Tetragonal Zn4P2IBr from first principles

This crystal was modelled from Zn2AsBr (I-42d) by replacing 50% of the Br by I in an ordered pattern, then replacing As by P.

Method
We optimised the atoms and lattice with plane-wave r2SCAN in our DFT code, keeping the symmetry. We then ran the hybrid HSE06 (VASP) on the result. For comparison we relaxed it with PBEsol (our DFT code) and the machine-learned potential PET-OMAD-S.

Computing times, on virtual CPUs of a shared AMD EPYC server
Method | k-points | One run
r2SCAN (our DFT code) | 6×6×6 | 78 s on 1 CPU
PBEsol (our DFT code) | 6×6×6 | 43 s on 1 CPU
HLE17 (VASP) | 6×6×6 | not given
SCAN (GPAW) | 6×6×6 | not given
M06-SX (VASP) | 4×4×4 | not given
HSE06 (VASP) | 4×4×4 | not given
PET-OMAD-S | n/a | under 1 s on 1 CPU
One run is the wall time to compute the 8-atom cell from scratch, at fixed geometry with those k-points, plus any analysis of its bands, orbitals and charges, which differs between methods.

Spin-orbit coupling is left out of the properties listed below, though the crystal holds I. The formation energy's elemental references include the Br2 molecule, the I2 molecule and orthorhombic P.

Properties
Band gap (eV): r2SCAN gives 2.28, HSE06 gives 2.76, PBEsol gives 1.68
Formation energy (eV/atom): r2SCAN gives −0.558, PBEsol gives −0.431, PET-OMAD-S gives −0.419
Volume per atom (Å³): r2SCAN gives 24.60, PBEsol gives 23.96, PET-OMAD-S gives 23.94
Mean static permittivity: r2SCAN gives 15.3, PBEsol gives 13.7
Bulk modulus (GPa): PBEsol gives 46, PET-OMAD-S gives 44
Harmonic-mean electron mass (m_e): r2SCAN gives 0.197, PBEsol gives 0.159

In r2SCAN the gap is direct; the conduction edge is mainly Zn s and P s.

Stability
At 0 K, r2SCAN finds no imaginary vibration at the zone centre.

Structure
The crystal is tetragonal (I-4). Its primitive cell in fractional coordinates:
a, b, c = 7.098, 7.098, 7.098 Å; α, β, γ = 131.42°, 131.42°, 71.14°
Zn 0.7067 0.6225 0.5753
Zn 0.3775 0.9529 0.0843
Zn 0.0471 0.1314 0.4247
Zn 0.8686 0.2933 0.9157
P 0.75 0.25 0.5
P 0 0 0
I 0.25 0.75 0.5
Br 0.5 0.5 0

Zn has 1 Br at 2.79, 1 I at 2.84 and 2 P at 2.28 Å.